Relaxed structures: Be4HfTi3Si4

In Be4HfTi3Si4, one Ti atom in 6 (site 3 of 3) was replaced by Y, Nb or Ta. All runs used one cell of 24 atoms, in which the atoms and the lattice relaxed.

Y substituting for Ti (site 3 of 3) in Be4HfTi3Si4 (P2/m), 1 in 6, relaxed in PBEsol (VASP):
{"group": "C2/m", "cell": {"a": 12.778, "b": 7.389, "c": 9.317, "beta": 133.29}, "sites": [["Be", "4i", 0.2031, 0.5, 0.7429], ["Be", "4i", 0.2076, 0, 0.7489], ["Be", "8j", 0.0423, 0.252, 0.2537], ["Hf", "4i", 0.2493, 0.5, 0.4996], ["Si", "4i", 0.0434, 0, 0.7462], ["Si", "4i", 0.0449, 0.5, 0.7542], ["Si", "8j", 0.2114, 0.2534, 0.2502], ["Ti", "2b", 0, 0.5, 0], ["Ti", "4e", 0.25, 0.25, 0], ["Ti", "4h", 0, 0.251, 0.5], ["Y", "2a", 0, 0, 0]]}

Nb substituting for Ti (site 3 of 3) in Be4HfTi3Si4 (P2/m), 1 in 6, relaxed in PBEsol (VASP):
{"group": "C2/m", "cell": {"a": 12.698, "b": 7.331, "c": 9.166, "beta": 133.83}, "sites": [["Be", "4i", 0.2093, 0, 0.7527], ["Be", "4i", 0.2117, 0.5, 0.7572], ["Be", "8j", 0.0375, 0.2501, 0.2425], ["Hf", "4i", 0.2492, 0, 0.4989], ["Nb", "2b", 0, 0.5, 0], ["Si", "4i", 0.0436, 0.5, 0.7503], ["Si", "4i", 0.0459, 0, 0.756], ["Si", "8j", 0.2069, 0.2493, 0.2439], ["Ti", "2a", 0, 0, 0], ["Ti", "4e", 0.25, 0.25, 0], ["Ti", "4h", 0, 0.2492, 0.5]]}

Ta substituting for Ti (site 3 of 3) in Be4HfTi3Si4 (P2/m), 1 in 6, relaxed in PBEsol (VASP):
{"group": "C2/m", "cell": {"a": 12.686, "b": 7.325, "c": 9.164, "beta": 133.79}, "sites": [["Be", "4i", 0.2096, 0, 0.7531], ["Be", "4i", 0.2122, 0.5, 0.7583], ["Be", "8j", 0.0374, 0.2502, 0.2421], ["Hf", "4i", 0.2491, 0, 0.4987], ["Si", "4i", 0.0436, 0.5, 0.7503], ["Si", "4i", 0.046, 0, 0.7562], ["Si", "8j", 0.2069, 0.2494, 0.2439], ["Ta", "2b", 0, 0.5, 0], ["Ti", "2a", 0, 0, 0], ["Ti", "4e", 0.25, 0.25, 0], ["Ti", "4h", 0, 0.2491, 0.5]]}
